Rh2PtAl4 (R-3m)

Rh2PtAl4 was built from Co2NiAl4 (R-3m) by replacing Ni by Pt, then replacing Co by Rh.

Method
The geometry is from r2SCAN (our DFT code, 500 eV cutoff) under symmetry constraints. Single-point runs followed with the hybrid HISS+SOC (our DFT code). Values from the hybrid HSE06 (our DFT code) and PBEsol (our DFT code) follow a separate relaxation.

Computing times, on virtual CPUs of a shared AMD EPYC server
Method | k-points | One run
r2SCAN (our DFT code) | 10×10×5 | 65 s on 1 CPU
r2SCAN (VASP) | 10×10×5 | not given
PBEsol (our DFT code) | 10×10×5 | 39 s on 1 CPU
MS2 (VASP) | 10×10×5 | not given
r2SCAN-L (VASP) | 10×10×5 | not given
HSE06 (our DFT code) | 10×10×5 | 1.7 min on 6 CPUs
HISS+SOC (our DFT code) | 10×10×5 | 4.2 min on 16 CPUs
One run is the wall time to compute the 7-atom cell from scratch, at fixed geometry with those k-points, plus any analysis of its bands, orbitals and charges, which differs between methods.

HSE06 tends to make a metal's bands too wide and its moments too large, so a GGA is often nearer to measurement. HISS+SOC tends to make a metal's bands too wide and its moments too large, so a GGA is often nearer to measurement. HISS is a doubly range-separated hybrid on PBE, with exact exchange only at middle range. The density of states is a broadened average over interpolated bands, and can be 20% or more from the value at the Fermi level itself.

Properties
Property | Method and value
Formation energy (eV/atom) | r2SCAN gives −1.001, HSE06 gives −1.136, PBEsol gives −0.929
Volume per atom (Å³) | r2SCAN gives 14.78, HSE06 gives 14.68, PBEsol gives 14.70
Bulk modulus (GPa) | PBEsol gives 174
Density of states within 0.4 eV of E_F (states/eV per atom) | r2SCAN gives 0.26, HSE06 gives 0.22, PBEsol gives 0.28, HISS+SOC gives 0.21
Shear modulus (GPa) | PBEsol gives 86
Debye temperature from elasticity (K) | PBEsol gives 439

It has no band gap in r2SCAN. It has none in HSE06 or HISS+SOC either. RPA@r2SCAN in the program VASP has no result, as it didn't converge within the allowed steps.

Stability
At 0 K, PBEsol finds no imaginary vibration at the zone centre.

Structure
The crystal is trigonal (R-3m). Its primitive cell in POSCAR format:
Rh2PtAl4
1.0
2.1011 3.6391 0
4.2021 0 0
-2.1011 -1.213 -6.7672
Al Rh Pt
4 2 1
Direct
0.8688 0.8688 0.6063
0.1312 0.1312 0.3937
0.6147 0.6147 0.8442
0.3853 0.3853 0.1558
0.7457 0.7457 0.2372
0.2543 0.2543 0.7628
0 0 0